Crystal record: HfPt6Ag (Cmmm)

HfPt6Ag was modelled from HfPt6Ag (P4/mmm) by rearranging the Ag and Hf atoms into a pattern of space group Cmmm.

The geometry is from r2SCAN (VASP, 450 eV cutoff) under symmetry constraints. Values from PBEsol (VASP) and the machine-learned potential MACE-MPA-0 follow a separate relaxation.

Computing times, on virtual CPUs of a shared Intel Xeon server
Method | k-points | One run
r2SCAN (VASP) | 6×4×6 | 7.8 min on 16 CPUs
PBEsol (VASP) | 6×4×6 | 2.9 min on 12 CPUs
mBEEF (VASP) | 6×4×6 | 8.1 min on 16 CPUs
MACE-MPA-0 | n/a | 1.2 s on 1 CPU
One run is the wall time to compute the 24-atom cell from scratch, at fixed geometry with those k-points, plus any analysis of its bands, orbitals and charges, which differs between methods.

The density of states is a broadened average over interpolated bands, and can be 20% or more from the value at the Fermi level itself.

{"space_group": "Cmmm (No. 65)", "abc_angstrom": [5.647, 16.915, 7.981], "angles": [90, 90, 90], "sites": [["Ag", "4j", 0, 0.3322, 0.5], ["Hf", "2d", 0, 0, 0.5], ["Hf", "4i", 0, 0.3312, 0], ["Ag", "2a", 0, 0, 0], ["Pt", "4i", 0, 0.1674, 0], ["Pt", "2b", 0, 0.5, 0], ["Pt", "4j", 0, 0.1637, 0.5], ["Pt", "2c", 0, 0.5, 0.5], ["Pt", "8m", 0.25, 0.25, 0.2458], ["Pt", "16r", 0.2499, 0.0832, 0.2499]]}

Property | Method and value
Formation energy (eV/atom) | r2SCAN gives −0.582, PBEsol gives −0.543, MACE-MPA-0 gives −0.548
Volume per atom (Å³) | r2SCAN gives 15.88, PBEsol gives 15.53, MACE-MPA-0 gives 16.27
Bulk modulus (GPa) | MACE-MPA-0 gives 203
Density of states within 0.4 eV of E_F (states/eV per atom) | r2SCAN gives 0.77, PBEsol gives 0.80

It has no band gap in r2SCAN, and the states at the Fermi level are mainly Pt d.

At 0 K, MACE-MPA-0 finds no imaginary vibration in a supercell of 48 atoms. In r2SCAN another ordering, of space group Cmmm, lies 32 meV/atom lower.